Relaxed structures: SrMg6In2

In SrMg6In2, every Sr atom was replaced by Ca, Ba, La or Eu. Each began in the structure of SrMg6In2, and the atoms and the lattice relaxed within its symmetry.

SrMg6In2 (P4/mmm), relaxed in vdW-DF3-opt2 (Quantum ESPRESSO):
{"group": "P4/mmm", "cell": {"a": 4.645, "c": 10.681}, "sites": [["In", "2h", 0.5, 0.5, 0.133], ["Mg", "1b", 0, 0, 0.5], ["Mg", "1d", 0.5, 0.5, 0.5], ["Mg", "4i", 0, 0.5, 0.2968], ["Sr", "1a", 0, 0, 0]]}

SrMg6In2 (P4/mmm), relaxed in PBEsol+U (VASP) (doubtful: the k-mesh, or the interpolation on it, may be too coarse):
{"group": "P4/mmm", "cell": {"a": 4.64, "c": 10.596}, "sites": [["In", "2h", 0.5, 0.5, 0.1325], ["Mg", "1b", 0, 0, 0.5], ["Mg", "1d", 0.5, 0.5, 0.5], ["Mg", "4i", 0, 0.5, 0.2957], ["Sr", "1a", 0, 0, 0]]}

CaMg6In2 (P4/mmm), relaxed in PBEsol+U (VASP):
{"group": "P4/mmm", "cell": {"a": 4.528, "c": 10.805}, "sites": [["Ca", "1a", 0, 0, 0], ["In", "2h", 0.5, 0.5, 0.1281], ["Mg", "1b", 0, 0, 0.5], ["Mg", "1d", 0.5, 0.5, 0.5], ["Mg", "4i", 0, 0.5, 0.294]]}

CaMg6In2 (P4/mmm), relaxed in r2SCAN (VASP):
{"group": "P4/mmm", "cell": {"a": 4.565, "c": 10.741}, "sites": [["Ca", "1a", 0, 0, 0], ["In", "2h", 0.5, 0.5, 0.1293], ["Mg", "1b", 0, 0, 0.5], ["Mg", "1d", 0.5, 0.5, 0.5], ["Mg", "4i", 0, 0.5, 0.2942]]}

CaMg6In2 (P4/mmm), relaxed in HSE06 (our DFT code):
{"group": "P4/mmm", "cell": {"a": 4.59, "c": 10.815}, "sites": [["Ca", "1a", 0, 0, 0], ["In", "2h", 0.5, 0.5, 0.1287], ["Mg", "1b", 0, 0, 0.5], ["Mg", "1d", 0.5, 0.5, 0.5], ["Mg", "4i", 0, 0.5, 0.2933]]}

BaMg6In2 (P4/mmm), relaxed in PBEsol+U (VASP) (doubtful: the k-mesh, or the interpolation on it, may be too coarse):
{"group": "P4/mmm", "cell": {"a": 4.728, "c": 10.53}, "sites": [["Ba", "1a", 0, 0, 0], ["In", "2h", 0.5, 0.5, 0.1377], ["Mg", "1b", 0, 0, 0.5], ["Mg", "1d", 0.5, 0.5, 0.5], ["Mg", "4i", 0, 0.5, 0.2987]]}

BaMg6In2 (P4/mmm), relaxed in r2SCAN (VASP):
{"group": "P4/mmm", "cell": {"a": 4.858, "c": 10.117}, "sites": [["Ba", "1a", 0, 0, 0], ["In", "2h", 0.5, 0.5, 0.1456], ["Mg", "1b", 0, 0, 0.5], ["Mg", "1d", 0.5, 0.5, 0.5], ["Mg", "4i", 0, 0.5, 0.3038]]}

BaMg6In2 (P4/mmm), relaxed in HSE06 (our DFT code):
{"group": "P4/mmm", "cell": {"a": 4.869, "c": 10.208}, "sites": [["Ba", "1a", 0, 0, 0], ["In", "2h", 0.5, 0.5, 0.1437], ["Mg", "1b", 0, 0, 0.5], ["Mg", "1d", 0.5, 0.5, 0.5], ["Mg", "4i", 0, 0.5, 0.3011]]}

LaMg6In2 (P4/mmm), relaxed in vdW-DF3-opt2 (Quantum ESPRESSO):
{"group": "P4/mmm", "cell": {"a": 4.61, "c": 10.46}, "sites": [["In", "2h", 0.5, 0.5, 0.132], ["La", "1a", 0, 0, 0], ["Mg", "1b", 0, 0, 0.5], ["Mg", "1d", 0.5, 0.5, 0.5], ["Mg", "4i", 0, 0.5, 0.2945]]}

LaMg6In2 (P4/mmm), relaxed in PBEsol+U (VASP):
{"group": "P4/mmm", "cell": {"a": 4.601, "c": 10.382}, "sites": [["In", "2h", 0.5, 0.5, 0.1315], ["La", "1a", 0, 0, 0], ["Mg", "1b", 0, 0, 0.5], ["Mg", "1d", 0.5, 0.5, 0.5], ["Mg", "4i", 0, 0.5, 0.2934]]}

LaMg6In2 (P4/mmm), relaxed in HSE06 (our DFT code):
{"group": "P4/mmm", "cell": {"a": 4.648, "c": 10.444}, "sites": [["In", "2h", 0.5, 0.5, 0.1323], ["La", "1a", 0, 0, 0], ["Mg", "1b", 0, 0, 0.5], ["Mg", "1d", 0.5, 0.5, 0.5], ["Mg", "4i", 0, 0.5, 0.294]]}

EuMg6In2 (P4/mmm), spin-polarized, relaxed in PBEsol+U (VASP):
{"group": "P4/mmm", "cell": {"a": 4.603, "c": 10.633}, "sites": [["Eu", "1a", 0, 0, 0], ["In", "2h", 0.5, 0.5, 0.1309], ["Mg", "1b", 0, 0, 0.5], ["Mg", "1d", 0.5, 0.5, 0.5], ["Mg", "4i", 0, 0.5, 0.2948]]}

EuMg6In2 (P4/mmm), spin-polarized, relaxed in r2SCAN (VASP):
{"group": "P4/mmm", "cell": {"a": 4.605, "c": 10.629}, "sites": [["Eu", "1a", 0, 0, 0], ["In", "2h", 0.5, 0.5, 0.1312], ["Mg", "1b", 0, 0, 0.5], ["Mg", "1d", 0.5, 0.5, 0.5], ["Mg", "4i", 0, 0.5, 0.295]]}

EuMg6In2 (P4/mmm), spin-polarized, relaxed in HSE06 (our DFT code):
{"group": "P4/mmm", "cell": {"a": 4.67, "c": 10.652}, "sites": [["Eu", "1a", 0, 0, 0], ["In", "2h", 0.5, 0.5, 0.1323], ["Mg", "1b", 0, 0, 0.5], ["Mg", "1d", 0.5, 0.5, 0.5], ["Mg", "4i", 0, 0.5, 0.2945]]}

LaMg6In2 (P4/mmm), held on the lattice of SrMg6In2, relaxed in PBEsol (our DFT code):
{"group": "P4/mmm", "cell": {"a": 4.638, "c": 10.614}, "sites": [["In", "2h", 0.5, 0.5, 0.13], ["La", "1a", 0, 0, 0], ["Mg", "1b", 0, 0, 0.5], ["Mg", "1d", 0.5, 0.5, 0.5], ["Mg", "4i", 0, 0.5, 0.2919]]}

LaMg6In2 (P4/mmm), held on the lattice of SrMg6In2, relaxed in PBEsol+U (VASP):
{"group": "P4/mmm", "cell": {"a": 4.64, "c": 10.596}, "sites": [["In", "2h", 0.5, 0.5, 0.1302], ["La", "1a", 0, 0, 0], ["Mg", "1b", 0, 0, 0.5], ["Mg", "1d", 0.5, 0.5, 0.5], ["Mg", "4i", 0, 0.5, 0.292]]}

LaMg6In2 (P4/mmm), held on the lattice of SrMg6In2, relaxed in r2SCAN (VASP):
{"group": "P4/mmm", "cell": {"a": 4.673, "c": 10.584}, "sites": [["In", "2h", 0.5, 0.5, 0.132], ["La", "1a", 0, 0, 0], ["Mg", "1b", 0, 0, 0.5], ["Mg", "1d", 0.5, 0.5, 0.5], ["Mg", "4i", 0, 0.5, 0.2942]]}

LaMg6In2 (P4/mmm), held on the lattice of SrMg6In2, relaxed in HSE06 (our DFT code):
{"group": "P4/mmm", "cell": {"a": 4.697, "c": 10.645}, "sites": [["In", "2h", 0.5, 0.5, 0.1312], ["La", "1a", 0, 0, 0], ["Mg", "1b", 0, 0, 0.5], ["Mg", "1d", 0.5, 0.5, 0.5], ["Mg", "4i", 0, 0.5, 0.2926]]}
